Relaxed structures: Cr5Al

Films of Cr5Al were cut with (010) or (100) faces. Each has the bulk's composition, and bare surfaces. Indices refer to the conventional cell of the ordered crystal (Cmmm). On the cubic axes of the simpler crystal in which Al and Cr aren't told apart, (010) is of the type {110} and (100) is of the type {110}. The in-plane lattice was held at the bulk's, and all atoms relaxed.

The (010) surface of Cr5Al (Cmmm), 12.1 Å film, spin-polarized, relaxed in PBEsol (our DFT code) (doubtful):
12
Lattice="4.0758 0.0002 0 -0.0001 2.8911 0 0 0 23.2724" pbc="T T F"
Cr 0 0 6.43
Cr 2.038 1.446 6.761
Cr 2.038 0 8.599
Al 0 1.446 8.599
Cr 2.038 1.446 10.615
Cr 0 0 10.706
Cr 2.038 0 12.567
Cr 0 1.446 12.658
Cr 0 0 14.673
Al 2.038 1.446 14.673
Cr 0 1.446 16.512
Cr 2.038 0 16.842

The (010) surface of Cr5Al (Cmmm), 12.1 Å film, spin-polarized, relaxed in r2SCAN (VASP) (doubtful):
12
Lattice="4.2218 0.0002 0 -0.0001 2.993 0 0 0 23.2724" pbc="T T F"
Cr 0 0 6.201
Cr 2.111 1.497 6.479
Al 0 1.497 8.44
Cr 2.111 0 8.485
Cr 0 0 10.621
Cr 2.111 1.497 10.558
Cr 2.111 0 12.652
Cr 0 1.497 12.715
Cr 0 0 14.788
Al 2.111 1.497 14.832
Cr 0 1.497 16.794
Cr 2.111 0 17.072

The (100) surface of Cr5Al (Cmmm), 8.2 Å film, spin-polarized, relaxed in PBEsol (our DFT code) (doubtful):
24
Lattice="12.107 0 0 0 2.8911 0 0 0 19.1151" pbc="T T F"
Al 0 1.446 6.307
Cr 2.214 0 6.543
Cr 6.054 0 6.476
Cr 9.893 0 6.543
Cr 4.127 1.446 6.702
Cr 7.98 1.446 6.702
Cr 0 0 8.458
Cr 1.974 1.446 8.488
Cr 10.133 1.446 8.488
Cr 3.979 0 8.592
Cr 8.128 0 8.592
Al 6.054 1.446 8.599
Cr 2.074 0 10.523
Cr 10.033 0 10.523
Al 0 1.446 10.516
Cr 4.08 1.446 10.627
Cr 8.027 1.446 10.627
Cr 6.054 0 10.657
Cr 1.927 1.446 12.413
Cr 10.18 1.446 12.413
Cr 0 0 12.639
Cr 3.839 0 12.572
Cr 8.268 0 12.572
Al 6.054 1.446 12.808

The (100) surface of Cr5Al (Cmmm), 8.2 Å film, spin-polarized, relaxed in r2SCAN (VASP) (doubtful):
24
Lattice="12.6386 0 0 0 2.993 0 0 0 19.1151" pbc="T T F"
Cr 6.319 0 6.149
Cr 2.176 0 6.378
Cr 10.462 0 6.378
Al 0 1.497 6.365
Cr 4.251 1.497 6.452
Cr 8.388 1.497 6.452
Al 6.319 1.497 8.388
Cr 4.162 0 8.495
Cr 8.477 0 8.495
Cr 2.052 1.497 8.494
Cr 10.587 1.497 8.494
Cr 0 0 8.564
Cr 2.158 0 10.62
Cr 6.319 0 10.551
Cr 10.481 0 10.62
Cr 4.267 1.497 10.622
Cr 8.371 1.497 10.622
Al 0 1.497 10.727
Cr 4.143 0 12.737
Cr 8.496 0 12.737
Cr 2.068 1.497 12.663
Cr 10.57 1.497 12.663
Al 6.319 1.497 12.75
Cr 0 0 12.966
